CdGeAsSb (Cc)

CdGeAsSb was derived from CdSnAsSb (Cc) by replacing Sn by Ge.

Our DFT code relaxed the cell in r2SCAN, with our DFT code's soft PAW datasets, plane waves to 500 eV, Gaussian smearing of 0.1 eV. A copy was also relaxed with PBEsol (our DFT code) and the machine-learned potential SevenNet-0.

Computing times, on virtual CPUs of a shared AMD EPYC server
Method | k-points | One run
r2SCAN (our DFT code) | 7×7×7 | 5.1 min on 4 CPUs
PBEsol (our DFT code) | 7×7×7 | 4 min on 1 CPU
r2SCAN+rVV10 (VASP) | 7×7×7 | not given
TM (VASP) | 7×7×7 | not given
HSE06 (VASP) | 6×6×6 | not given
SevenNet-0 | n/a | under 1 s on 1 CPU
One run is the wall time to compute the 8-atom cell from scratch, at fixed geometry with those k-points, plus any analysis of its bands, orbitals and charges, which differs between methods. HSE06 (VASP) takes its exact exchange from every second k-point along each axis.

The crystal is monoclinic (Cc). Its primitive cell in fractional coordinates:
a, b, c = 6.198, 6.198, 7.268 Å; α, β, γ = 114.47°, 114.47°, 90°
As 0.7373 0.5139 0.2493
As 0.5139 0.7373 0.7493
Cd 0.861 0.1344 0
Cd 0.1344 0.861 0.5
Ge 0.6364 0.4089 0.4999
Ge 0.4089 0.6364 0.9999
Sb 0.0144 0.2865 0.7507
Sb 0.2865 0.0144 0.2507

Cd has 2 As at 2.65 and 2 Sb at 2.81 to 2.82 Å; Ge has 2 As at 2.46 to 2.47 and 2 Sb at 2.64 to 2.65 Å.

At 0 K, r2SCAN finds no imaginary vibration at the zone centre, though SevenNet-0 finds almost no stiffness against one strain.

Method | Formation energy (eV/atom) | Volume per atom (Å³) | Highest TO phonon at Γ (cm⁻¹)
r2SCAN | −0.075 | 28.28 | 251
PBEsol | 0.012 | 27.83 | 251
SevenNet-0 | −0.038 | 29.17 | 211

It has no band gap in r2SCAN.